Relaxed structures: Co4NiGe

Hydrostatic pressure was applied to Co4NiGe. The atoms and the lattice relaxed at each pressure.

Co4NiGe (P-6m2), spin-polarized, unstable to distortion according to a learned potential, relaxed in r2SCAN (VASP):
{"group": "P-6m2", "cell": {"a": 3.988, "c": 4.919}, "sites": [["Co", "1a", 0, 0, 0], ["Co", "1f", "2/3", "1/3", 0.5], ["Co", "2h", "1/3", "2/3", 0.2582], ["Ge", "1e", "2/3", "1/3", 0], ["Ni", "1b", 0, 0, 0.5]]}

Co4NiGe (P-6m2), at 2.5 GPa, spin-polarized, relaxed in r2SCAN (VASP):
{"group": "P-6m2", "cell": {"a": 3.972, "c": 4.895}, "sites": [["Co", "1a", 0, 0, 0], ["Co", "1f", "2/3", "1/3", 0.5], ["Co", "2h", "1/3", "2/3", 0.2581], ["Ge", "1e", "2/3", "1/3", 0], ["Ni", "1b", 0, 0, 0.5]]}

Co4NiGe (P-6m2), at 2.5 GPa, spin-polarized, relaxed in PBEsol (GPAW):
{"group": "P-6m2", "cell": {"a": 3.944, "c": 4.833}, "sites": [["Co", "1a", 0, 0, 0], ["Co", "1f", "2/3", "1/3", 0.5], ["Co", "2h", "1/3", "2/3", 0.26], ["Ge", "1e", "2/3", "1/3", 0], ["Ni", "1b", 0, 0, 0.5]]}

Co4NiGe (P-6m2), at 5 GPa, spin-polarized, relaxed in r2SCAN (VASP):
{"group": "P-6m2", "cell": {"a": 3.957, "c": 4.872}, "sites": [["Co", "1a", 0, 0, 0], ["Co", "1f", "2/3", "1/3", 0.5], ["Co", "2h", "1/3", "2/3", 0.258], ["Ge", "1e", "2/3", "1/3", 0], ["Ni", "1b", 0, 0, 0.5]]}

Co4NiGe (P-6m2), at 5 GPa, spin-polarized, relaxed in PBEsol (GPAW):
{"group": "P-6m2", "cell": {"a": 3.931, "c": 4.813}, "sites": [["Co", "1a", 0, 0, 0], ["Co", "1f", "2/3", "1/3", 0.5], ["Co", "2h", "1/3", "2/3", 0.2596], ["Ge", "1e", "2/3", "1/3", 0], ["Ni", "1b", 0, 0, 0.5]]}

Co4NiGe (P-6m2), at 7.5 GPa, spin-polarized, relaxed in r2SCAN (VASP):
{"group": "P-6m2", "cell": {"a": 3.944, "c": 4.851}, "sites": [["Co", "1a", 0, 0, 0], ["Co", "1f", "2/3", "1/3", 0.5], ["Co", "2h", "1/3", "2/3", 0.2579], ["Ge", "1e", "2/3", "1/3", 0], ["Ni", "1b", 0, 0, 0.5]]}

Co4NiGe (P-6m2), at 7.5 GPa, spin-polarized, relaxed in PBEsol (GPAW):
{"group": "P-6m2", "cell": {"a": 3.919, "c": 4.794}, "sites": [["Co", "1a", 0, 0, 0], ["Co", "1f", "2/3", "1/3", 0.5], ["Co", "2h", "1/3", "2/3", 0.2594], ["Ge", "1e", "2/3", "1/3", 0], ["Ni", "1b", 0, 0, 0.5]]}
